YScAl6 (P-6m2)

The starting structure is a calculated one from the Open Quantum Materials Database.

Method
We optimised the atoms and lattice with plane-wave PBEsol in our DFT code, keeping the symmetry. For comparison we relaxed it with the hybrid HSE06 (our DFT code) and the machine-learned potential PET-OMat-S.

Computing times, on virtual CPUs of a shared AMD EPYC server
Method | k-points | One run
PBEsol (our DFT code) | 7×7×8 | 29 s on 1 CPU
r2SCAN (our DFT code) | 7×7×8 | 44 s on 1 CPU
r2SCAN-L (VASP) | 7×7×8 | not given
HSE06 (our DFT code) | 6×6×7 | 76 s on 4 CPUs
PET-OMat-S | n/a | under 1 s on 1 CPU
One run is the wall time to compute the 8-atom cell from scratch, at fixed geometry with those k-points, plus any analysis of its bands, orbitals and charges, which differs between methods.

PBEsol: This metal's shear constants change too much with the k-mesh or smearing to give. The resistivity is only the part that phonons cause in a perfect, ordered crystal, by the Boltzmann equation with harmonic phonons and no thermal expansion. In tests, half of 74 compounds measured 1.1 to 2 times r2SCAN's value, or 1.2 to 2.1 times PBEsol's, in part from their defects. A quarter measured more, carbides often several times as much, and a few about a third less than was computed. The mean over directions is the inverse of the mean conductivity, and is near a polycrystal's value. HSE06 tends to make a metal's bands too wide and its moments too large, so a GGA is often nearer to measurement.

Structure
The crystal is hexagonal (P-6m2). Its primitive cell in fractional coordinates:
a, b, c = 6.062, 6.062, 4.563 Å; α, β, γ = 90°, 90°, 120°
Al 0.5108 0.4892 0
Al 0.9783 0.4892 0
Al 0.5108 0.0217 0
Al 0.8164 0.1836 0.5
Al 0.3673 0.1836 0.5
Al 0.8164 0.6327 0.5
Sc 0.3333 0.6667 0.5
Y 0 0 0

Stability
At 0 K, PBEsol finds no imaginary vibration in a supercell of 96 atoms.

Properties
Formation energy (eV/atom): PBEsol gives −0.421, HSE06 gives −0.458, PET-OMat-S gives −0.398
Volume per atom (Å³): PBEsol gives 18.15, HSE06 gives 18.49, PET-OMat-S gives 18.64
Resistivity from phonons at 300 K (mean over directions), in μΩ cm: PBEsol gives 20.9
Bulk modulus (GPa): PBEsol gives 80, PET-OMat-S gives 71

It has no band gap in PBEsol, and the states at the Fermi level are mainly Al p and Sc d. It has none in HSE06 either.